Relaxed structures: Ru2Al3

Films of Ru2Al3 with (110) faces were cut to different thicknesses. Each has the bulk's composition, and bare surfaces. The in-plane lattice was held at the bulk's, and all atoms relaxed.

The (110) surface of Ru2Al3 (I4/mmm), 4.3 Å film, relaxed in r2SCAN (VASP):
10
Lattice="4.3494 0 0 -2.1747 7.1419 0 0 0 15.1722" pbc="T T F"
Ru 0 1.534 6.525
Al 2.175 2.833 6.453
Al 0 4.309 6.453
Ru 2.175 5.608 6.525
Al 2.175 0 6.617
Al 0 0 8.555
Ru 2.175 1.534 8.647
Ru 0 5.608 8.647
Al 0 2.833 8.719
Al 2.175 4.309 8.719

The (110) surface of Ru2Al3 (I4/mmm), 4.3 Å film, relaxed in PBEsol (GPAW):
10
Lattice="4.3508 0 0 -2.1754 7.1422 0 0 0 15.1722" pbc="T T F"
Al 2.175 2.832 6.435
Al 0 4.31 6.435
Ru 0 1.52 6.542
Ru 2.175 5.622 6.542
Al 2.175 0 6.578
Al 0 0 8.594
Ru 2.175 1.52 8.63
Ru 0 5.622 8.63
Al 0 2.832 8.737
Al 2.175 4.31 8.737

The (110) surface of Ru2Al3 (I4/mmm), 6.5 Å film, relaxed in r2SCAN (VASP):
15
Lattice="4.3494 0 0 -2.1747 7.1419 0 0 0 17.3444" pbc="T T F"
Al 2.175 2.827 6.417
Al 0 4.315 6.417
Al 2.175 0 6.624
Ru 0 1.493 6.553
Ru 2.175 5.649 6.553
Al 0 0 8.672
Ru 2.175 1.57 8.672
Al 0 2.794 8.672
Al 2.175 4.348 8.672
Ru 0 5.572 8.672
Al 2.175 0 10.72
Ru 0 1.493 10.791
Ru 2.175 5.649 10.791
Al 2.175 2.827 10.927
Al 0 4.315 10.927

The (110) surface of Ru2Al3 (I4/mmm), 6.5 Å film, relaxed in PBEsol (GPAW):
15
Lattice="4.3508 0 0 -2.1754 7.1422 0 0 0 17.3444" pbc="T T F"
Al 2.175 2.82 6.396
Al 0 4.322 6.396
Al 2.175 0 6.614
Ru 0 1.485 6.564
Ru 2.175 5.657 6.564
Al 0 0 8.672
Ru 2.175 1.575 8.672
Al 0 2.804 8.672
Al 2.175 4.338 8.672
Ru 0 5.567 8.672
Al 2.175 0 10.731
Ru 0 1.485 10.78
Ru 2.175 5.657 10.78
Al 2.175 2.82 10.948
Al 0 4.322 10.948

The (110) surface of Ru2Al3 (I4/mmm), 8.7 Å film, relaxed in r2SCAN (VASP):
20
Lattice="4.3494 0 0 -2.1747 7.1419 0 0 0 19.5167" pbc="T T F"
Al 2.175 2.825 6.428
Al 0 4.317 6.428
Ru 0 1.488 6.537
Ru 2.175 5.654 6.537
Al 2.175 0 6.618
Al 0 0 8.682
Ru 2.175 1.544 8.691
Al 0 2.785 8.652
Al 2.175 4.357 8.652
Ru 0 5.598 8.691
Al 2.175 0 10.835
Ru 0 1.544 10.826
Ru 2.175 5.598 10.826
Al 2.175 2.785 10.864
Al 0 4.357 10.864
Al 0 0 12.899
Ru 2.175 1.488 12.98
Ru 0 5.654 12.98
Al 0 2.825 13.088
Al 2.175 4.317 13.088

The (110) surface of Ru2Al3 (I4/mmm), 8.7 Å film, relaxed in PBEsol (GPAW):
20
Lattice="4.3508 0 0 -2.1754 7.1422 0 0 0 19.5167" pbc="T T F"
Al 2.175 2.816 6.401
Al 0 4.326 6.401
Al 2.175 0 6.599
Ru 0 1.475 6.551
Ru 2.175 5.667 6.551
Al 0 2.791 8.649
Al 2.175 4.351 8.649
Al 0 0 8.699
Ru 2.175 1.546 8.689
Ru 0 5.596 8.689
Al 2.175 0 10.818
Ru 0 1.546 10.828
Ru 2.175 5.596 10.828
Al 2.175 2.791 10.868
Al 0 4.351 10.868
Al 0 0 12.918
Ru 2.175 1.475 12.966
Ru 0 5.667 12.966
Al 0 2.816 13.116
Al 2.175 4.326 13.116
